Pb3HfTi2Se9 (Cmmm)

Pb3HfTi2Se9 was built from Pb3HfTi2O9 (Cmmm; itself made from PbTiO3 by substitution) by replacing O by Se.

The geometry is from r2SCAN (VASP, 520 eV cutoff) under symmetry constraints. Single-point runs followed with rSCAN (VASP). Values from PBEsol (VASP) and the machine-learned potential SevenNet-l3i5 follow a separate relaxation.

Computing times, on virtual CPUs of a shared server
Method | k-points | One run
r2SCAN (VASP) | 5×5×6 | 4.6 min on 16 CPUs
PBEsol (VASP) | 5×5×6 | 3.4 min on 16 CPUs
rSCAN (VASP) | 5×5×6 | 8.1 min on 12 CPUs
SevenNet-l3i5 | n/a | under 1 s on 1 CPU
One run is the wall time to compute the 15-atom cell from scratch, at fixed geometry with those k-points, plus any analysis of its bands, orbitals and charges, which differs between methods.

A machine-learned potential finds that this structure, once disturbed, distorts and gains at least 116 meV per atom. The density of states is a broadened average over interpolated bands, and can be 20% or more from the value at the Fermi level itself. Spin-orbit coupling is left out of the properties listed below, though the crystal holds Pb.

The crystal is orthorhombic (Cmmm). Its primitive cell in fractional coordinates:
a, b, c = 11.715, 11.715, 5.011 Å; α, β, γ = 90°, 90°, 144.13°
Se 0.157 0.3209 0.5
Se 0.6791 0.843 0.5
Se 0.8277 0.1723 0
Se 0.5 0 0.5
Se 0 0.5 0.5
Se 0.1723 0.8277 0
Se 0.843 0.6791 0.5
Se 0.3209 0.157 0.5
Se 0.5 0.5 0
Ti 0.8428 0.1572 0.5
Ti 0.1572 0.8428 0.5
Hf 0.5 0.5 0.5
Pb 0 0 0
Pb 0.2966 0.7034 0
Pb 0.7034 0.2966 0

Property | r2SCAN | PBEsol | SevenNet-l3i5 | rSCAN
Band gap (eV) | 0.03 | 0.00 | n/a | 0.00
Formation energy (eV/atom) | −0.825 | −0.655 | −0.714 | n/a
Volume per atom (Å³) | 26.86 | 25.85 | 26.96 | n/a
Density of states within 0.4 eV of E_F (states/eV per atom) | n/a | 0.36 | n/a | 0.26

At 0 K, SevenNet-l3i5 finds it unstable, with imaginary vibration at the zone centre (down to 86i cm⁻¹).